Relaxed structures: Ti3Nb2CN4

In Ti3Nb2CN4, one Nb atom in 6 (next to 2 C and 4 N) was replaced by Ta, W or Bi. All runs used one cell of 30 atoms, in which the atoms and the lattice relaxed.

Ta substituting for Nb (next to 2 C and 4 N) in Ti3Nb2CN4 (Cm), 1 in 6, relaxed in r2SCAN:
30
Lattice="-5.0777 4.5892 0.0145 5.0777 4.5892 -0.0145 3.7116 0 -6.5324" pbc="T T T"
N 2.394 1.53 -5.974
N 2.394 7.649 -5.974
N 2.39 4.589 -5.934
Nb 1.001 3.037 -5.193
Nb 6.111 4.589 -5.211
Nb 1.001 6.141 -5.193
N 4.617 3.084 -4.587
N -0.442 4.589 -4.593
N 4.617 6.095 -4.587
Nb 3.172 1.519 -3.897
Ta 3.18 4.589 -3.881
Nb 3.172 7.659 -3.897
C 1.826 3.072 -3.19
C -3.272 4.589 -3.161
C 1.826 6.107 -3.19
Ti 0.517 1.544 -2.614
Ti 0.504 4.589 -2.613
Ti 0.517 7.634 -2.614
N 4.154 4.589 -1.955
N -0.917 3.064 -1.916
N -0.917 6.115 -1.916
Ti 2.736 3.054 -1.329
Ti -2.33 4.589 -1.312
Ti 2.736 6.124 -1.329
N 1.363 1.526 -0.665
N 1.364 4.589 -0.659
N 1.363 7.652 -0.665
Ti 5.049 4.589 -0.059
Ti -0.01 3.054 -0.039
Ti -0.01 6.124 -0.039

Ta substituting for Nb (next to 2 C and 4 N) in Ti3Nb2CN4 (Cm), 1 in 6, relaxed in PBEsol:
30
Lattice="-5.0472 4.5568 0.0105 5.0472 4.5568 -0.0105 3.6843 0 -6.4794" pbc="T T T"
N 2.374 1.52 -5.912
N 2.368 4.557 -5.881
N 2.374 7.594 -5.912
Nb 0.969 3.017 -5.171
Nb 6.045 4.557 -5.186
Nb 0.969 6.096 -5.171
N -0.44 4.557 -4.552
N 4.59 3.059 -4.545
N 4.59 6.055 -4.545
Nb 3.171 1.51 -3.864
Ta 3.174 4.557 -3.852
Nb 3.171 7.604 -3.864
C 1.811 3.046 -3.174
C 6.843 4.557 -3.174
C 1.811 6.068 -3.174
Ti 0.499 1.53 -2.581
Ti 0.488 4.557 -2.581
Ti 0.499 7.583 -2.581
N -0.915 3.04 -1.906
N 4.127 4.557 -1.934
N -0.915 6.073 -1.906
Ti 2.725 3.033 -1.302
Ti -2.312 4.557 -1.292
Ti 2.725 6.081 -1.302
N 1.355 1.514 -0.667
N 1.355 4.557 -0.661
N 1.355 7.6 -0.667
Ti 5.029 4.557 -0.054
Ti -0.001 3.033 -0.041
Ti -0.001 6.081 -0.041

W substituting for Nb (next to 2 C and 4 N) in Ti3Nb2CN4 (Cm), 1 in 6, relaxed in r2SCAN:
30
Lattice="-5.0627 4.5773 0.018 5.0627 4.5773 -0.018 3.7051 0 -6.5405" pbc="T T T"
Ti 8.749 4.577 -6.556
N 2.386 1.53 -5.981
N 2.414 4.577 -5.962
N 2.386 7.625 -5.981
Nb 1.04 3.065 -5.198
Nb 6.083 4.577 -5.213
Nb 1.04 6.09 -5.198
N 4.604 3.086 -4.594
N -0.436 4.577 -4.59
N 4.604 6.068 -4.594
Nb 3.169 1.536 -3.906
W 3.071 4.577 -3.895
Nb 3.169 7.619 -3.906
C 1.803 3.055 -3.176
C -3.248 4.577 -3.171
C 1.803 6.1 -3.176
Ti 0.503 1.527 -2.618
Ti 0.499 4.577 -2.605
Ti 0.503 7.628 -2.618
N 4.136 4.577 -1.988
N -0.913 3.053 -1.917
N -0.913 6.102 -1.917
Ti 2.755 3.062 -1.34
Ti -2.338 4.577 -1.328
Ti 2.755 6.092 -1.34
N 1.367 1.524 -0.66
N 1.369 4.577 -0.669
N 1.367 7.631 -0.66
Ti -0.002 3.043 -0.038
Ti -0.002 6.112 -0.038

W substituting for Nb (next to 2 C and 4 N) in Ti3Nb2CN4 (Cm), 1 in 6, relaxed in PBEsol:
30
Lattice="-5.0352 4.5457 0.0135 5.0352 4.5457 -0.0135 3.6794 0 -6.4838" pbc="T T T"
N 2.366 1.522 -5.919
N 2.391 4.546 -5.891
N 2.366 7.569 -5.919
Nb 1.001 3.038 -5.17
Nb 6.03 4.546 -5.187
Nb 1.001 6.053 -5.17
N 4.576 3.069 -4.548
N -0.437 4.546 -4.549
N 4.576 6.022 -4.548
Nb 3.17 1.523 -3.874
Nb 3.17 7.568 -3.874
W 3.075 4.546 -3.847
C 1.796 3.034 -3.162
C -3.229 4.546 -3.158
C 1.796 6.057 -3.162
Ti 0.496 1.524 -2.586
Ti 0.483 4.546 -2.574
Ti 0.496 7.568 -2.586
N 4.115 4.546 -1.968
N -0.912 3.033 -1.905
N -0.912 6.058 -1.905
Ti 2.741 3.04 -1.315
Ti -2.319 4.546 -1.303
Ti 2.741 6.052 -1.315
N 1.359 1.513 -0.66
N 1.359 4.546 -0.668
N 1.359 7.579 -0.66
Ti 0.003 3.02 -0.039
Ti 5.014 4.546 -0.027
Ti 0.003 6.072 -0.039

Bi substituting for Nb (next to 2 C and 4 N) in Ti3Nb2CN4 (Cm), 1 in 6, relaxed in r2SCAN:
30
Lattice="-5.144 4.6427 0.0233 5.144 4.6427 -0.0233 3.7711 0 -6.6263" pbc="T T T"
Ti -1.381 4.643 -6.56
N 2.401 4.643 -6.11
N 2.473 1.56 -6.019
N 2.473 7.725 -6.019
Nb 0.989 3.04 -5.37
Nb 6.211 4.643 -5.35
Nb 0.989 6.246 -5.37
N 4.756 2.963 -4.759
N 4.756 6.323 -4.759
N -0.393 4.643 -4.635
Nb 3.197 1.452 -3.934
Bi 3.333 4.643 -3.877
Nb 3.197 7.833 -3.934
C 1.802 3.042 -3.256
C 6.892 4.643 -3.259
C 1.802 6.243 -3.256
Ti 0.482 4.643 -2.662
Ti 0.544 1.537 -2.546
Ti 0.544 7.748 -2.546
N -0.941 3.094 -1.96
N -0.941 6.192 -1.96
N 4.223 4.643 -1.782
Ti -2.334 4.643 -1.391
Ti 2.757 3.071 -1.247
Ti 2.757 6.214 -1.247
N 1.381 1.52 -0.699
N 1.384 4.643 -0.686
N 1.381 7.765 -0.699
Ti -0.027 3.115 -0.095
Ti -0.027 6.171 -0.095

Bi substituting for Nb (next to 2 C and 4 N) in Ti3Nb2CN4 (Cm), 1 in 6, relaxed in PBEsol:
30
Lattice="-5.1063 4.6099 0.0186 5.1063 4.6099 -0.0186 3.7376 0 -6.5726" pbc="T T T"
Ti -1.335 4.61 -6.52
N 2.394 4.61 -6.065
N 2.44 1.544 -5.967
N 2.44 7.676 -5.967
Nb 0.975 3.045 -5.329
Nb 6.147 4.61 -5.317
Nb 0.975 6.175 -5.329
N 4.72 2.954 -4.705
N 4.72 6.266 -4.705
N -0.398 4.61 -4.592
Nb 3.188 1.451 -3.906
Nb 3.188 7.769 -3.906
Bi 3.294 4.61 -3.847
C 1.782 3.016 -3.229
C 6.853 4.61 -3.242
C 1.782 6.204 -3.229
Ti 0.458 4.61 -2.616
Ti 0.518 1.525 -2.537
Ti 0.518 7.695 -2.537
N -0.939 3.068 -1.947
N -0.939 6.152 -1.947
N 4.19 4.61 -1.762
Ti -2.329 4.61 -1.367
Ti 2.741 3.037 -1.243
Ti 2.741 6.183 -1.243
N 1.37 1.509 -0.695
N 1.373 4.61 -0.684
N 1.37 7.711 -0.695
Ti -0.021 3.072 -0.088
Ti -0.021 6.148 -0.088
